Crystal record: Li2LaAl (Fm-3m)

Li2LaAl was built from Li2LuIn (Fm-3m) by replacing Lu by La, then replacing In by Al.

Method
We optimised the atoms and lattice with plane-wave PBE in VASP, keeping the symmetry. For comparison we relaxed it with the machine-learned potential MACE-MPA-0 and RPBE+D3 (GPAW).

Computing times, on virtual CPUs of a shared server
Method | k-points | One run
PBE (VASP) | 8×8×8 | not given
RPBE+D3 (GPAW) | 8×8×8 | 33 s on 2 CPUs
r2SCAN (GPAW) | 8×8×8 | 1.7 min on 2 CPUs
MACE-MPA-0 | n/a | under 1 s on 1 CPU
One run is the wall time to compute the 4-atom cell from scratch, at fixed geometry with those k-points, plus any analysis of its bands, orbitals and charges, which differs between methods.

The density of states is a broadened average over interpolated bands, and can be 20% or more from the value at the Fermi level itself. The Fermi velocity is from interpolated bands, which at times puts it 10 to 20% too low.

Structure
data_Li2LaAl
_symmetry_space_group_name_H-M 'Fm-3m'
_symmetry_Int_Tables_number 225
_cell_length_a 6.983
_cell_length_b 6.983
_cell_length_c 6.983
_cell_angle_alpha 90
_cell_angle_beta 90
_cell_angle_gamma 90
loop_
_atom_site_label
_atom_site_fract_x
_atom_site_fract_y
_atom_site_fract_z
Li1 0.25 0.25 0.25
Al1 0 0 0.5
La1 0 0 0

Stability
At 0 K, PBE finds no imaginary vibration at the zone centre.

Properties
Property | PBE | MACE-MPA-0 | RPBE+D3
Formation energy (eV/atom) | −0.189 | −0.184 | −0.284
Volume per atom (Å³) | 21.29 | 21.03 | 21.79
Bulk modulus (GPa) | 40 | 51 | 36
Density of states at E_F (states/eV per atom) | 0.32 | n/a | 0.33
Shear modulus (GPa) | 25 | 33 | 24
Debye temperature from elasticity (K) | 319 | 362 | 315
Highest phonon at Γ (cm⁻¹) | 323 | 304 | 314
Mean Fermi velocity (10⁵ m/s) | 3.6 | n/a | 3.6

It has no band gap in PBE. With 11×11×11 k-points in place of 8×8×8, PBE gives a mean Fermi velocity of 3.3 × 10⁵ m/s.